Magnetic moments of Hf2Zr6Co3Ni (C222)

The starting structure is that of Zr8Co3Cu (C222), with Cu replaced by Ni, and the Zr on one of its sites replaced by Hf.

Method
VASP relaxed the atoms and the lattice in PBE, with PBE PAW potentials (Co, Ni_pv, Zr_sv, Hf_pv), a 520 eV cutoff, Gaussian smearing of 0.1 eV and 6×6×3 k-points along the computed cell's own vectors. The spins are collinear and spin–orbit coupling is left out, so no moment has an orbital part. An atom's moment is the part within a sphere round it, so the atoms' moments needn't add up to the cell's.

Computing times, on virtual CPUs of a shared Intel Xeon server
Method | k-points | Work | Runs | Total CPU time
PBE (VASP) | 6×6×3 | 1 cell of 12 atoms, relaxed | 6 | 13 h
A total includes any relaxation, mostly from another method's geometry, and further runs for band edges, spin states, other properties or references, whose cells and meshes can differ.

The PBE formation energy is against the pure elements, each relaxed by the same method, and has no fitted corrections. In a test on known compounds, such values lay typically 0.05 eV per atom from measured enthalpies, and over 0.18 in one case of ten. It doesn't show whether the crystal is stable against other compounds.

Structure
The crystal is orthorhombic, C222 (No. 21), with a = 5.428 Å, b = 8.968 Å, c = 8.996 Å. These and the sites are of the conventional cell, and the computed one has 12 atoms.

Element | Site | Position | Spin moment in PBE (μB)
Co | 2d | 0, 0, 1/2 | 0.00
Co | 2a | 0, 0, 0 | 0.00
Co | 2c | 0, 1/2, 1/2 | 0.00
Ni | 2b | 0, 1/2, 0 | 0.00
Zr | 4k | 1/4, 3/4, 0.0806 | 0.00
Zr | 8l | 0.2489, 0.0815, 0.2551 | 0.00
Hf | 4k | 1/4, 1/4, 0.5789 | 0.00

Results
Net spin moment of the 12-atom cell: PBE gives 0.00 μB
Formation energy: PBE gives −0.291 eV/atom
Volume: PBE gives 18.25 Å³ per atom

In PBE the state given has no atom with a moment of 0.1 μB or more, and no gap or one of under 0.1 eV. Its spins started with sizes of 2.5 μB on Co and 1.5 μB on Ni. The crystal was first relaxed from a start with parallel spins, and two other patterns of signs were then tried at that geometry. Both ended with much the same moments as the first. An order that wasn't tried may lie lower. The relaxation kept the symmetry of the atoms and their starting spins. Any distortions of under 0.02 Å were then averaged out.